Relaxed structures: MoNiB2

Films of MoNiB2 were cut with (010) or (110) faces. Each has the bulk's composition, and bare surfaces. Indices refer to the conventional cell of the ordered crystal (P21/m). The in-plane lattice was held at the bulk's, and all atoms relaxed.

The (010) surface of MoNiB2 (P21/m), 12.1 Å film, relaxed in r2SCAN:
32
Lattice="6.6096 -0.0031 0 -0.45 3.6603 0 0 0 23.5858" pbc="T T F"
Ni 3.982 1.536 6.401
B 2.982 3.256 6.457
B 5.972 1.805 6.589
Mo 1.16 0.094 6.666
B 3.108 0.439 7.95
Mo 4.974 3.514 7.921
Ni 2.19 2.154 8.018
B 0.224 1.886 8.052
Mo 1.177 0.141 9.512
Ni 4.009 1.519 9.511
B 5.96 1.797 9.531
B 3.085 3.265 9.499
B 3.082 0.403 11.029
B 0.193 1.873 11.043
Ni 2.145 2.141 11.034
Mo 4.976 3.521 10.989
B 5.967 1.785 12.543
Mo 1.183 0.136 12.597
Ni 4.015 1.516 12.552
B 3.078 3.255 12.556
B 3.075 0.392 14.086
B 0.199 1.86 14.055
Ni 2.151 2.138 14.075
Mo 4.983 3.516 14.074
B 5.935 1.771 15.534
Ni 3.97 1.503 15.568
B 3.052 3.218 15.636
Mo 1.186 0.143 15.665
Mo 5 3.563 16.92
B 0.188 1.852 16.997
B 3.177 0.401 17.129
Ni 2.178 2.121 17.185

The (010) surface of MoNiB2 (P21/m), 12.1 Å film, relaxed in PBEsol:
32
Lattice="6.597 -0.0012 0 -0.4481 3.6416 0 0 0 23.5858" pbc="T T F"
Ni 3.969 1.521 6.416
B 2.973 3.23 6.473
B 5.953 1.794 6.603
Mo 1.159 0.104 6.678
Mo 4.967 3.496 7.939
B 3.102 0.435 7.962
Ni 2.18 2.143 8.035
B 0.224 1.875 8.057
Mo 1.172 0.142 9.52
Ni 4.005 1.513 9.517
B 5.949 1.789 9.535
B 3.08 3.249 9.508
B 3.077 0.402 11.032
B 0.193 1.86 11.044
Ni 2.138 2.131 11.036
Mo 4.97 3.503 10.994
Ni 4.011 1.51 12.55
B 5.956 1.78 12.542
Mo 1.179 0.138 12.592
B 3.072 3.239 12.554
B 3.069 0.392 14.078
B 0.2 1.851 14.05
Ni 2.144 2.127 14.069
Mo 4.977 3.498 14.066
B 5.925 1.765 15.529
Mo 1.182 0.144 15.647
Ni 3.969 1.498 15.55
B 3.047 3.205 15.624
Mo 4.99 3.536 16.907
B 0.196 1.846 16.983
B 3.176 0.411 17.112
Ni 2.179 2.12 17.169

The (110) surface of MoNiB2 (P21/m), 11.6 Å film, relaxed in r2SCAN:
40
Lattice="6.6096 -0.0024 0 -0.45 4.7538 0 0 0 23.8681" pbc="T T F"
Ni 2.069 3.144 6.459
Mo 1.151 0.549 6.848
B 0.216 2.663 6.814
B 3.371 0.177 6.875
B 3.089 1.755 7.448
Ni 3.978 3.596 7.891
B 5.955 3.697 7.856
Mo 5.378 1.311 8.022
Ni 2.624 0.313 8.854
B 0.647 0.035 9.002
Mo 1.195 2.537 8.987
B 3.531 2.139 9.207
B 3.097 3.704 9.901
B 6.406 0.971 10.204
Mo 5.395 3.279 10.179
Ni 4.446 0.791 10.408
Ni 2.599 2.232 11.171
B 0.636 2.024 11.322
Mo 1.172 4.466 11.265
B 3.528 4.055 11.603
B 3.528 0.891 12.265
B -0.19 2.924 12.546
Mo 5.884 0.48 12.603
Ni 4.458 2.714 12.697
Ni 2.61 4.154 13.46
Mo 1.662 1.667 13.689
B 0.65 3.975 13.664
B 3.959 1.242 13.967
B 3.525 2.807 14.661
B 0.25 0.159 14.866
Mo 5.861 2.409 14.881
Ni 4.432 4.633 15.014
Mo 1.678 3.635 15.846
B 1.101 1.249 16.012
Ni 3.078 1.35 15.978
B 3.967 3.191 16.42
B 4.135 0.015 16.993
Mo 5.905 4.397 17.02
B 0.23 2.285 17.054
Ni 4.987 1.802 17.409

The (110) surface of MoNiB2 (P21/m), 11.6 Å film, relaxed in PBEsol:
40
Lattice="6.597 -0.0009 0 -0.4481 4.7338 0 0 0 23.8681" pbc="T T F"
Ni 2.065 3.122 6.479
B 0.214 2.632 6.836
B 3.372 0.172 6.887
Mo 1.151 0.534 6.864
B 3.085 1.741 7.469
Ni 3.976 3.572 7.906
B 5.949 3.671 7.879
Mo 5.374 1.29 8.039
Ni 2.621 0.304 8.862
B 0.648 0.025 9.014
Mo 1.196 2.518 8.995
B 3.53 2.122 9.219
B 3.097 3.684 9.907
B 6.396 0.963 10.21
Mo 5.391 3.262 10.193
Ni 4.442 0.785 10.415
Ni 2.592 2.223 11.174
B 0.636 2.012 11.325
Mo 1.17 4.447 11.266
B 3.522 4.037 11.605
B 3.522 0.89 12.264
B -0.19 2.916 12.543
Mo 5.874 0.479 12.602
Ni 4.452 2.704 12.694
Ni 2.602 4.142 13.453
Mo 1.653 1.665 13.675
B 0.648 3.963 13.658
B 3.947 1.243 13.961
B 3.514 2.805 14.649
B 0.246 0.168 14.854
Mo 5.847 2.409 14.873
Ni 4.423 4.623 15.006
Mo 1.67 3.637 15.829
B 1.095 1.255 15.989
Ni 3.067 1.355 15.962
B 3.959 3.186 16.399
B 4.12 0.021 16.981
B 0.233 2.296 17.032
Mo 5.893 4.393 17.004
Ni 4.979 1.805 17.389
